Relaxed structures: Sr2IrPt3In4

Hydrostatic pressure was applied to Sr2IrPt3In4. The atoms and the lattice relaxed at each pressure.

Sr2IrPt3In4 (P-4m2), relaxed in PBEsol (doubtful: the k-mesh, or the interpolation on it, may be too coarse):
{"group": "P-4m2", "cell": {"a": 4.461, "c": 11.277}, "sites": [["In", "1c", 0.5, 0.5, 0.5], ["In", "1d", 0, 0, 0.5], ["In", "2g", 0, 0.5, 0.8719], ["Ir", "1a", 0, 0, 0], ["Pt", "1b", 0.5, 0.5, 0], ["Pt", "2g", 0, 0.5, 0.6373], ["Sr", "2g", 0, 0.5, 0.238]]}

Sr2IrPt3In4 (P-4m2), relaxed in r2SCAN+D3(BJ)+SOC (doubtful: the k-mesh, or the interpolation on it, may be too coarse):
{"group": "P-4m2", "cell": {"a": 4.507, "c": 11.102}, "sites": [["In", "1c", 0.5, 0.5, 0.5], ["In", "1d", 0, 0, 0.5], ["In", "2g", 0, 0.5, 0.873], ["Ir", "1a", 0, 0, 0], ["Pt", "1b", 0.5, 0.5, 0], ["Pt", "2g", 0, 0.5, 0.6355], ["Sr", "2g", 0, 0.5, 0.238]]}

Sr2IrPt3In4 (P-4m2), at 1.5 GPa, relaxed in r2SCAN (doubtful: the k-mesh, or the interpolation on it, may be too coarse):
{"group": "P-4m2", "cell": {"a": 4.506, "c": 11.134}, "sites": [["In", "1c", 0.5, 0.5, 0.5], ["In", "1d", 0, 0, 0.5], ["In", "2g", 0, 0.5, 0.8732], ["Ir", "1a", 0, 0, 0], ["Pt", "1b", 0.5, 0.5, 0], ["Pt", "2g", 0, 0.5, 0.636], ["Sr", "2g", 0, 0.5, 0.2377]]}

Sr2IrPt3In4 (P-4m2), at 1.5 GPa, relaxed in PBEsol (doubtful: the k-mesh, or the interpolation on it, may be too coarse):
{"group": "P-4m2", "cell": {"a": 4.413, "c": 11.327}, "sites": [["In", "1c", 0.5, 0.5, 0.5], ["In", "1d", 0, 0, 0.5], ["In", "2g", 0, 0.5, 0.8708], ["Ir", "1a", 0, 0, 0], ["Pt", "1b", 0.5, 0.5, 0], ["Pt", "2g", 0, 0.5, 0.6385], ["Sr", "2g", 0, 0.5, 0.2394]]}

Sr2IrPt3In4 (P-4m2), at 1.5 GPa, relaxed in r2SCAN+D3(BJ)+SOC (doubtful: the k-mesh, or the interpolation on it, may be too coarse):
{"group": "P-4m2", "cell": {"a": 4.467, "c": 11.126}, "sites": [["In", "1c", 0.5, 0.5, 0.5], ["In", "1d", 0, 0, 0.5], ["In", "2g", 0, 0.5, 0.8722], ["Ir", "1a", 0, 0, 0], ["Pt", "1b", 0.5, 0.5, 0], ["Pt", "2g", 0, 0.5, 0.6364], ["Sr", "2g", 0, 0.5, 0.239]]}

Sr2IrPt3In4 (P-4m2), at 1.5 GPa, relaxed in HSE06 (doubtful: the k-mesh, or the interpolation on it, may be too coarse):
{"group": "P-4m2", "cell": {"a": 4.517, "c": 11.104}, "sites": [["In", "1c", 0.5, 0.5, 0.5], ["In", "1d", 0, 0, 0.5], ["In", "2g", 0, 0.5, 0.8741], ["Ir", "1a", 0, 0, 0], ["Pt", "1b", 0.5, 0.5, 0], ["Pt", "2g", 0, 0.5, 0.6361], ["Sr", "2g", 0, 0.5, 0.2368]]}

Sr2IrPt3In4 (P-4m2), at 3 GPa, relaxed in r2SCAN (doubtful: the k-mesh, or the interpolation on it, may be too coarse):
{"group": "P-4m2", "cell": {"a": 4.467, "c": 11.156}, "sites": [["In", "1c", 0.5, 0.5, 0.5], ["In", "1d", 0, 0, 0.5], ["In", "2g", 0, 0.5, 0.8725], ["Ir", "1a", 0, 0, 0], ["Pt", "1b", 0.5, 0.5, 0], ["Pt", "2g", 0, 0.5, 0.6369], ["Sr", "2g", 0, 0.5, 0.2387]]}

Sr2IrPt3In4 (P-4m2), at 3 GPa, relaxed in PBEsol (doubtful: the k-mesh, or the interpolation on it, may be too coarse):
{"group": "P-4m2", "cell": {"a": 4.377, "c": 11.34}, "sites": [["In", "1c", 0.5, 0.5, 0.5], ["In", "1d", 0, 0, 0.5], ["In", "2g", 0, 0.5, 0.8701], ["Ir", "1a", 0, 0, 0], ["Pt", "1b", 0.5, 0.5, 0], ["Pt", "2g", 0, 0.5, 0.6392], ["Sr", "2g", 0, 0.5, 0.2402]]}

Sr2IrPt3In4 (P-4m2), at 3 GPa, relaxed in r2SCAN+D3(BJ)+SOC (doubtful: the k-mesh, or the interpolation on it, may be too coarse):
{"group": "P-4m2", "cell": {"a": 4.413, "c": 11.217}, "sites": [["In", "1c", 0.5, 0.5, 0.5], ["In", "1d", 0, 0, 0.5], ["In", "2g", 0, 0.5, 0.8709], ["Ir", "1a", 0, 0, 0], ["Pt", "1b", 0.5, 0.5, 0], ["Pt", "2g", 0, 0.5, 0.6379], ["Sr", "2g", 0, 0.5, 0.2406]]}

Sr2IrPt3In4 (P-4m2), at 3 GPa, relaxed in HSE06 (doubtful: the k-mesh, or the interpolation on it, may be too coarse):
{"group": "P-4m2", "cell": {"a": 4.485, "c": 11.094}, "sites": [["In", "1c", 0.5, 0.5, 0.5], ["In", "1d", 0, 0, 0.5], ["In", "2g", 0, 0.5, 0.8735], ["Ir", "1a", 0, 0, 0], ["Pt", "1b", 0.5, 0.5, 0], ["Pt", "2g", 0, 0.5, 0.6367], ["Sr", "2g", 0, 0.5, 0.2375]]}

Sr2IrPt3In4 (P-4m2), at 6 GPa, relaxed in r2SCAN (doubtful: the k-mesh, or the interpolation on it, may be too coarse):
{"group": "P-4m2", "cell": {"a": 4.384, "c": 11.252}, "sites": [["In", "1c", 0.5, 0.5, 0.5], ["In", "1d", 0, 0, 0.5], ["In", "2g", 0, 0.5, 0.8707], ["Ir", "1a", 0, 0, 0], ["Pt", "1b", 0.5, 0.5, 0], ["Pt", "2g", 0, 0.5, 0.6389], ["Sr", "2g", 0, 0.5, 0.2406]]}

Sr2IrPt3In4 (P-4m2), at 6 GPa, relaxed in PBEsol (doubtful: the k-mesh, or the interpolation on it, may be too coarse):
{"group": "P-4m2", "cell": {"a": 4.318, "c": 11.339}, "sites": [["In", "1c", 0.5, 0.5, 0.5], ["In", "1d", 0, 0, 0.5], ["In", "2g", 0, 0.5, 0.869], ["Ir", "1a", 0, 0, 0], ["Pt", "1b", 0.5, 0.5, 0], ["Pt", "2g", 0, 0.5, 0.6403], ["Sr", "2g", 0, 0.5, 0.2413]]}

Sr2IrPt3In4 (P-4m2), at 6 GPa, relaxed in r2SCAN+D3(BJ)+SOC (doubtful: the k-mesh, or the interpolation on it, may be too coarse):
{"group": "P-4m2", "cell": {"a": 4.345, "c": 11.263}, "sites": [["In", "1c", 0.5, 0.5, 0.5], ["In", "1d", 0, 0, 0.5], ["In", "2g", 0, 0.5, 0.8695], ["Ir", "1a", 0, 0, 0], ["Pt", "1b", 0.5, 0.5, 0], ["Pt", "2g", 0, 0.5, 0.6393], ["Sr", "2g", 0, 0.5, 0.242]]}

Sr2IrPt3In4 (P-4m2), at 6 GPa, relaxed in HSE06 (doubtful: the k-mesh, or the interpolation on it, may be too coarse):
{"group": "P-4m2", "cell": {"a": 4.387, "c": 11.248}, "sites": [["In", "1c", 0.5, 0.5, 0.5], ["In", "1d", 0, 0, 0.5], ["In", "2g", 0, 0.5, 0.8714], ["Ir", "1a", 0, 0, 0], ["Pt", "1b", 0.5, 0.5, 0], ["Pt", "2g", 0, 0.5, 0.6394], ["Sr", "2g", 0, 0.5, 0.2402]]}
